Relaxed structures: BAs

In BAs, one B atom in 27 was replaced by Cd, In or Sn. All runs used one cell of 54 atoms, in which the atoms and the lattice relaxed.

Cd substituting for B in BAs (F-43m), 1 in 27, relaxed in r2SCAN (VASP):
{"group": "F-43m", "cell": {"a": 14.506}, "sites": [["As", "4c", 0.25, 0.25, 0.25], ["As", "16e", 0.0833, 0.0833, 0.5833], ["As", "16e", 0.0952, 0.0952, 0.9048], ["As", "24g", 0.0826, 0.25, 0.75], ["As", "48h", 0.0831, 0.0831, 0.2499], ["B", "16e", 0.1665, 0.1665, 0.6665], ["B", "16e", 0.1665, 0.1665, 0.3335], ["B", "24f", 0, 0, 0.3335], ["B", "48h", 0.0006, 0.1687, 0.8313], ["Cd", "4a", 0, 0, 0]]}

Cd substituting for B in BAs (F-43m), 1 in 27, relaxed in PBEsol (VASP):
{"group": "F-43m", "cell": {"a": 14.474}, "sites": [["As", "4c", 0.25, 0.25, 0.25], ["As", "16e", 0.0832, 0.0832, 0.5832], ["As", "16e", 0.0954, 0.0954, 0.9046], ["As", "24g", 0.0825, 0.25, 0.75], ["As", "48h", 0.0831, 0.0831, 0.2499], ["B", "16e", 0.1665, 0.1665, 0.3335], ["B", "16e", 0.1666, 0.1666, 0.6666], ["B", "24f", 0, 0, 0.3334], ["B", "48h", 0.0002, 0.1687, 0.8313], ["Cd", "4a", 0, 0, 0]]}

In substituting for B in BAs (F-43m), 1 in 27, relaxed in r2SCAN (VASP):
{"group": "F-43m", "cell": {"a": 14.524}, "sites": [["As", "4c", 0.25, 0.25, 0.25], ["As", "16e", 0.0833, 0.0833, 0.5833], ["As", "16e", 0.0955, 0.0955, 0.9045], ["As", "24g", 0.0823, 0.25, 0.75], ["As", "48h", 0.0831, 0.0831, 0.25], ["B", "16e", 0.1665, 0.1665, 0.6665], ["B", "16e", 0.1666, 0.1666, 0.3334], ["B", "24f", 0, 0, 0.3335], ["B", "48h", 0.0005, 0.1692, 0.8308], ["In", "4a", 0, 0, 0]]}

In substituting for B in BAs (F-43m), 1 in 27, relaxed in PBEsol (VASP):
{"group": "F-43m", "cell": {"a": 14.491}, "sites": [["As", "4c", 0.25, 0.25, 0.25], ["As", "16e", 0.0833, 0.0833, 0.5833], ["As", "16e", 0.0957, 0.0957, 0.9043], ["As", "24g", 0.0824, 0.25, 0.75], ["As", "48h", 0.0831, 0.0831, 0.25], ["B", "16e", 0.1665, 0.1665, 0.6665], ["B", "16e", 0.1666, 0.1666, 0.3334], ["B", "24f", 0, 0, 0.3335], ["B", "48h", 0.0003, 0.1691, 0.8309], ["In", "4a", 0, 0, 0]]}

Sn substituting for B in BAs (F-43m), 1 in 27, relaxed in r2SCAN (VASP):
{"group": "F-43m", "cell": {"a": 14.52}, "sites": [["As", "4c", 0.25, 0.25, 0.25], ["As", "16e", 0.0832, 0.0832, 0.5832], ["As", "16e", 0.0965, 0.0965, 0.9035], ["As", "24g", 0.0828, 0.25, 0.75], ["As", "48h", 0.0831, 0.0831, 0.2504], ["B", "16e", 0.1664, 0.1664, 0.6664], ["B", "16e", 0.1667, 0.1667, 0.3333], ["B", "24f", 0, 0, 0.3337], ["B", "48h", 0.0004, 0.1694, 0.1694], ["Sn", "4a", 0, 0, 0]]}

Sn substituting for B in BAs (F-43m), 1 in 27, relaxed in PBEsol (VASP):
{"group": "F-43m", "cell": {"a": 14.488}, "sites": [["As", "4c", 0.25, 0.25, 0.25], ["As", "16e", 0.0832, 0.0832, 0.5832], ["As", "16e", 0.0969, 0.0969, 0.9031], ["As", "24g", 0.0828, 0.25, 0.75], ["As", "48h", 0.0831, 0.0831, 0.2504], ["B", "16e", 0.1664, 0.1664, 0.6664], ["B", "16e", 0.1667, 0.1667, 0.3333], ["B", "24f", 0, 0, 0.3337], ["B", "48h", 0.0006, 0.1693, 0.1693], ["Sn", "4a", 0, 0, 0]]}
